Computed properties of TiWO5 (Cm)

The starting structure is that of Nb2O5 (C2/m), with Nb replaced by equal parts of Ti and W in one ordered arrangement.

Method
Structure relaxed by r2SCAN in the program VASP. Also run on that structure: the hybrid HSE06 (VASP). Relaxed separately: PBEsol (VASP) and the machine-learned potential PET-OMat-S.

Computing times, on virtual CPUs of a shared Intel Xeon server
Method | k-points | One run
r2SCAN (VASP) | 10×10×9 | not given
r2SCAN (GPAW) | 10×10×9 | 20 min on 8 CPUs
PBEsol (VASP) | 10×10×9 | not given
rSCAN (VASP) | 10×10×9 | not given
HSEsol (VASP) | 4×4×4 | not given
HSE06 (VASP) | 6×6×5 | not given
PET-OMat-S | n/a | under 1 s on 1 CPU
PBEsol+DMFT (w2dynamics) | 10×10×10 | not given
One run is the wall time to compute the 7-atom cell from scratch, at fixed geometry with those k-points, plus any analysis of its bands, orbitals and charges, which differs between methods. Semilocal runs correct the energies, forces and stresses of HSEsol (VASP) for a coarse k-mesh, and a single run's time leaves them out. DMFT's k-points and times are for primitive cells, which can have fewer atoms, and one run covers its bands and all the iterations of its loop.

Spin-orbit coupling is left out of the properties listed below, though the crystal holds W.

Structure
The crystal is monoclinic (Cm). Its primitive cell in POSCAR format:
TiWO5
1.0
6.2704 -1.8959 0.0203
6.2704 1.8959 0.0203
-0.0445 0 3.8833
O Ti W
5 1 1
Direct
0.8476 0.8476 0.4841
0.147 0.147 0.5062
0.992 0.992 0.0014
0.692 0.692 0.0058
0.3256 0.3256 0.9964
0.1463 0.1463 0.0685
0.8494 0.8494 0.9377

Ti has 6 O at 1.70 to 2.27 Å; W has 6 O at 1.76 to 2.12 Å.

Stability
At 0 K, PET-OMat-S finds no imaginary vibration in a supercell of 56 atoms.

Properties
Band gap (eV): r2SCAN gives 1.29, HSE06 gives 2.22, PBEsol gives 0.76
Formation energy (eV/atom): r2SCAN gives −2.663, PBEsol gives −2.522
Volume per atom (Å³): r2SCAN gives 13.19, PBEsol gives 13.10, PET-OMat-S gives 13.58
Bulk modulus (GPa): PET-OMat-S gives 157
Harmonic-mean electron mass (m_e): r2SCAN gives 0.741, PBEsol gives 0.641
Harmonic-mean hole mass (m_e): r2SCAN gives 2.27, PBEsol gives 2.23

In r2SCAN the gap is indirect; the valence edge is mainly O p; the conduction edge is mainly W d. Dynamical mean-field theory (PBEsol+DMFT in w2dynamics; U = 4.6 eV and J = 0.57 eV on Ti d; a static U of 8 eV on O p) describes the paramagnet at 600 K. Such results depend on U and J, and a gap is typically 0.6 eV off. The paramagnet is an insulator, whose states are 7% Ti d just below the gap and 1% just above. It has a gap of about 1.7 eV and no large unscreened d moment.